Relaxed structures: Mg2PbSn2S5

In Mg2PbSn2S5, every Pb atom was replaced by Ca, Sr or Hg. Each began in the structure of Mg2PbSn2S5, and the atoms and the lattice relaxed within its symmetry.

Mg2HgSn2S5 (I4/mmm), held on the lattice of Mg2PbSn2S5, relaxed in PBE (VASP):
{"group": "I4/mmm", "cell": {"a": 4.056, "c": 28.011}, "sites": [["Hg", "2a", 0, 0, 0], ["Mg", "4e", 0, 0, 0.2049], ["S", "2b", 0, 0, 0.5], ["S", "4e", 0, 0, 0.1142], ["S", "4e", 0, 0, 0.2944], ["Sn", "4e", 0, 0, 0.3938]]}
